Relaxed structures: BiB3O6

In BiB3O6, every Bi atom was replaced by Sc, In or La. Each began in the structure of BiB3O6, and the atoms and the lattice relaxed within its symmetry.

InB3O6 (C2), held on the lattice of BiB3O6, relaxed in PBE:
{"group": "C2", "cell": {"a": 6.883, "b": 5.58, "c": 6.697, "beta": 105.06}, "sites": [["B", "2b", 0, 0.7263, 0.5], ["B", "4c", 0.2384, 0.063, 0.6989], ["In", "2a", 0, 0.9179, 0], ["O", "4c", 0.0892, 0.8854, 0.6838], ["O", "4c", 0.1542, 0.5788, 0.4446], ["O", "4c", 0.247, 0.6932, 0.1202]]}
